Relaxed structures: N

Hydrostatic pressure was applied to N. The atoms and the lattice relaxed at each pressure.

N (P21), relaxed in r2SCAN+D3(BJ) (VASP):
{"group": "P2_1", "cell": {"a": 3.492, "b": 6.502, "c": 3.791, "beta": 115.47}, "sites": [["N", "2a", 0.0929, 0.5052, 0.1977], ["N", "2a", 0.2334, 0.3912, 0.4361]]}

N (P21), relaxed in rev-vdW-DF2 (VASP):
{"group": "P2_1", "cell": {"a": 3.617, "b": 6.579, "c": 3.862, "beta": 116.39}, "sites": [["N", "2a", 0.0966, 0.5042, 0.2039], ["N", "2a", 0.234, 0.3922, 0.443]]}

N (P21), relaxed in HSE06+D3 (VASP):
{"group": "P2_1", "cell": {"a": 3.632, "b": 6.612, "c": 3.924, "beta": 116.27}, "sites": [["N", "2a", 0.0972, 0.5031, 0.2019], ["N", "2a", 0.2303, 0.3933, 0.4366]]}

N (P21), at 1 GPa, relaxed in r2SCAN+D3(BJ) (VASP):
{"group": "P2_1", "cell": {"a": 3.372, "b": 6.228, "c": 3.486, "beta": 112.29}, "sites": [["N", "2a", 0.0761, 0.5074, 0.2043], ["N", "2a", 0.2721, 0.389, 0.4349]]}

N (P21), at 1 GPa, relaxed in rev-vdW-DF2 (VASP):
{"group": "P2_1", "cell": {"a": 3.436, "b": 6.303, "c": 3.539, "beta": 113.61}, "sites": [["N", "2a", 0.0754, 0.5077, 0.2095], ["N", "2a", 0.2673, 0.3887, 0.4402]]}

N (P21), at 1 GPa, relaxed in LDA (Quantum ESPRESSO) (doubtful):
{"group": "P2_1", "cell": {"a": 3.252, "b": 6.012, "c": 3.477, "beta": 116.58}, "sites": [["N", "2a", 0.0937, 0.5087, 0.2016], ["N", "2a", 0.2422, 0.3877, 0.4663]]}

N (P21), at 1 GPa, relaxed in HSE06+D3 (VASP):
{"group": "P2_1", "cell": {"a": 3.483, "b": 6.314, "c": 3.615, "beta": 113.83}, "sites": [["N", "2a", 0.0762, 0.5056, 0.2078], ["N", "2a", 0.2632, 0.3908, 0.4403]]}

N (P21), at 2 GPa, relaxed in r2SCAN+D3(BJ) (VASP) (doubtful):
{"group": "P2_1", "cell": {"a": 3.285, "b": 6.103, "c": 3.401, "beta": 112.75}, "sites": [["N", "2a", 0.0758, 0.5095, 0.2024], ["N", "2a", 0.2709, 0.3869, 0.4401]]}

N (P21), at 2 GPa, relaxed in rev-vdW-DF2 (VASP):
{"group": "P2_1", "cell": {"a": 3.323, "b": 6.143, "c": 3.444, "beta": 113.62}, "sites": [["N", "2a", 0.0746, 0.5094, 0.2053], ["N", "2a", 0.2671, 0.387, 0.445]]}

N (P21), at 2 GPa, relaxed in HSE06+D3 (VASP):
{"group": "P2_1", "cell": {"a": 3.366, "b": 6.203, "c": 3.518, "beta": 114.57}, "sites": [["N", "2a", 0.0781, 0.5089, 0.2062], ["N", "2a", 0.2581, 0.3875, 0.4439]]}

N (P21), at 3 GPa, relaxed in r2SCAN+D3(BJ) (VASP) (doubtful):
{"group": "P2_1", "cell": {"a": 3.202, "b": 6.026, "c": 3.351, "beta": 113.2}, "sites": [["N", "2a", 0.0763, 0.5112, 0.1993], ["N", "2a", 0.2666, 0.3852, 0.4432]]}

N (P21), at 3 GPa, relaxed in HSE06+D3 (VASP):
{"group": "P2_1", "cell": {"a": 3.311, "b": 6.082, "c": 3.427, "beta": 114.54}, "sites": [["N", "2a", 0.0737, 0.5102, 0.2083], ["N", "2a", 0.2641, 0.3862, 0.4484]]}

N (P21), at 4 GPa, relaxed in r2SCAN+D3(BJ) (VASP) (doubtful):
{"group": "P2_1", "cell": {"a": 3.11, "b": 5.949, "c": 3.437, "beta": 116.68}, "sites": [["N", "2a", 0.0941, 0.9879, 0.1903], ["N", "2a", 0.2275, 0.1157, 0.4514]]}

N (P21), at 4 GPa, relaxed in rev-vdW-DF2 (VASP):
{"group": "P2_1", "cell": {"a": 3.148, "b": 5.967, "c": 3.445, "beta": 116.98}, "sites": [["N", "2a", 0.0954, 0.5122, 0.1933], ["N", "2a", 0.2294, 0.3842, 0.4554]]}

N (P21), at 4 GPa, relaxed in LDA (Quantum ESPRESSO) (doubtful):
{"group": "P2_1", "cell": {"a": 3.063, "b": 5.756, "c": 3.327, "beta": 117.26}, "sites": [["N", "2a", 0.0969, 0.9877, 0.1956], ["N", "2a", 0.237, 0.1159, 0.4717]]}

N (P21), at 4 GPa, relaxed in HSE06+D3 (VASP):
{"group": "P2_1", "cell": {"a": 3.208, "b": 5.992, "c": 3.465, "beta": 116.25}, "sites": [["N", "2a", 0.0912, 0.9892, 0.197], ["N", "2a", 0.2384, 0.1144, 0.4547]]}
